Relaxed structures: Ca2MnCoO6

In Ca2MnCoO6, every Co atom was replaced by Ni or Zn. Each began in the structure of Ca2MnCoO6, and the atoms and the lattice relaxed within its symmetry.

Ca2MnCoO6 (P4/mmm), spin-polarized, unstable to distortion according to a learned potential, relaxed in PBEsol (VASP):
{"group": "P4/mmm", "cell": {"a": 3.684, "c": 7.519}, "sites": [["Ca", "2g", 0, 0, 0.2527], ["Co", "1d", 0.5, 0.5, 0.5], ["Mn", "1c", 0.5, 0.5, 0], ["O", "2e", 0, 0.5, 0.5], ["O", "2f", 0, 0.5, 0], ["O", "2h", 0.5, 0.5, 0.248]]}
